Computed properties of Sn2Bi2Te5 (R3m)

This crystal was modelled from Ge2Bi2Te5 (R3m) by replacing Ge by Sn.

We optimised the atoms and lattice with plane-wave rev-vdW-DF2 in VASP, keeping the symmetry.

Computing times, on virtual CPUs of a shared server
Method | k-points | One run
rev-vdW-DF2 (VASP) | 7×7×7 | 2.5 min on 8 CPUs
SCAN (VASP) | 7×7×7 | 24 min on 2 CPUs
One run is the wall time to compute the 9-atom cell from scratch, at fixed geometry with those k-points, plus any analysis of its bands, orbitals and charges, which differs between methods.

Method | Formation energy (eV/atom) | Volume per atom (Å³)
rev-vdW-DF2 | −0.239 | 34.43

It has no band gap in rev-vdW-DF2.

Trigonal, R3m (No. 160, hexagonal axes), with a = 4.417 Å, c = 55.039 Å
Sn 3a (0, 0, 0.0898), 3a (0, 0, 0.4946)
Te 3a (0, 0, 0.6037), 3a (0, 0, 0.7986), 3a (0, 0, 0.2022), 3a (0, 0, 0.0065), 3a (0, 0, 0.3944)
Bi 3a (0, 0, 0.9013), 3a (0, 0, 0.3088)

Sn has 6 Te at 3.00 to 3.45 Å; Bi has 6 Te at 3.07 to 3.31 Å.